Relaxed structures: KHg2

Films of KHg2 with (100) faces were cut to different thicknesses. Each has the bulk's composition, and bare surfaces. The in-plane lattice was held at the bulk's, and all atoms relaxed.

The (100) surface of KHg2 (Imma), 5.1 Å film, relaxed in r2SCAN:
12
Lattice="9.1568 0 0 0 7.9493 0 0 0 15.5494" pbc="T T F"
K 5.06 1.987 6.425
K 4.097 5.962 6.425
Hg 1.472 0.423 6.48
Hg 1.472 3.552 6.48
Hg 7.685 4.397 6.48
Hg 7.685 7.527 6.48
Hg 3.107 0.423 9.069
K 8.675 1.987 9.125
Hg 3.107 3.552 9.069
Hg 6.05 4.397 9.069
K 0.482 5.962 9.125
Hg 6.05 7.527 9.069

The (100) surface of KHg2 (Imma), 5.1 Å film, relaxed in PBEsol:
12
Lattice="8.7737 0 0 0 8.0552 0 0 0 15.5494" pbc="T T F"
K 4.893 2.014 6.393
K 3.881 6.041 6.393
Hg 1.392 0.49 6.508
Hg 1.392 3.538 6.508
Hg 7.381 4.518 6.508
Hg 7.381 7.565 6.508
Hg 2.995 0.49 9.041
Hg 2.995 3.538 9.041
Hg 5.779 4.518 9.041
Hg 5.779 7.565 9.041
K 8.268 2.014 9.157
K 0.506 6.041 9.157

The (100) surface of KHg2 (Imma), 7.6 Å film, relaxed in r2SCAN:
18
Lattice="9.1568 0 0 0 7.9493 0 0 0 18.0987" pbc="T T F"
Hg 1.478 0.421 6.379
Hg 1.478 3.553 6.379
Hg 7.679 4.396 6.379
Hg 7.679 7.528 6.379
K 5.049 1.987 6.5
K 4.108 5.962 6.5
Hg 3.075 0.428 9.049
K 8.704 1.987 9.049
Hg 3.075 3.547 9.049
Hg 6.082 4.402 9.049
K 0.453 5.962 9.049
Hg 6.082 7.522 9.049
K 5.049 1.987 11.599
K 4.108 5.962 11.599
Hg 1.478 0.421 11.719
Hg 1.478 3.553 11.719
Hg 7.679 4.396 11.719
Hg 7.679 7.528 11.719

The (100) surface of KHg2 (Imma), 7.6 Å film, relaxed in PBEsol:
18
Lattice="8.7737 0 0 0 8.0552 0 0 0 18.0987" pbc="T T F"
Hg 1.407 0.498 6.425
Hg 1.407 3.529 6.425
Hg 7.366 4.526 6.425
Hg 7.366 7.557 6.425
K 4.87 2.014 6.483
K 3.904 6.041 6.483
Hg 2.966 0.478 9.049
K 8.299 2.014 9.049
Hg 2.966 3.549 9.049
Hg 5.808 4.506 9.049
K 0.475 6.041 9.049
Hg 5.808 7.577 9.049
K 4.87 2.014 11.616
K 3.904 6.041 11.616
Hg 1.407 0.498 11.674
Hg 1.407 3.529 11.674
Hg 7.366 4.526 11.674
Hg 7.366 7.557 11.674

The (100) surface of KHg2 (Imma), 10.2 Å film, relaxed in r2SCAN:
24
Lattice="9.1568 0 0 0 7.9493 0 0 0 20.6481" pbc="T T F"
Hg 1.469 0.437 6.343
Hg 1.469 3.537 6.343
Hg 7.687 4.412 6.343
Hg 7.687 7.512 6.343
K 5.057 1.987 6.48
K 4.1 5.962 6.48
Hg 3.082 0.431 9.009
Hg 3.082 3.544 9.009
Hg 6.075 4.406 9.009
Hg 6.075 7.518 9.009
K 8.695 1.987 9.064
K 0.462 5.962 9.064
Hg 1.497 0.431 11.64
K 5.04 1.987 11.584
Hg 1.497 3.544 11.64
Hg 7.66 4.406 11.64
K 4.116 5.962 11.584
Hg 7.66 7.518 11.64
K 8.679 1.987 14.168
K 0.478 5.962 14.168
Hg 3.109 0.437 14.305
Hg 3.109 3.537 14.305
Hg 6.048 4.412 14.305
Hg 6.048 7.512 14.305

The (100) surface of KHg2 (Imma), 10.2 Å film, relaxed in PBEsol:
24
Lattice="8.7737 0 0 0 8.0552 0 0 0 20.6481" pbc="T T F"
Hg 1.387 0.514 6.449
Hg 1.387 3.513 6.449
Hg 7.387 4.542 6.449
Hg 7.387 7.541 6.449
K 4.885 2.014 6.493
K 3.889 6.041 6.493
Hg 2.971 0.491 9.024
Hg 2.971 3.537 9.024
Hg 5.803 4.519 9.024
Hg 5.803 7.564 9.024
K 8.284 2.014 9.101
K 0.489 6.041 9.101
K 4.876 2.014 11.547
K 3.898 6.041 11.547
Hg 1.416 0.491 11.624
Hg 1.416 3.537 11.624
Hg 7.358 4.519 11.624
Hg 7.358 7.564 11.624
Hg 3 0.514 14.199
K 8.276 2.014 14.155
Hg 3 3.513 14.199
Hg 5.774 4.542 14.199
K 0.498 6.041 14.155
Hg 5.774 7.541 14.199
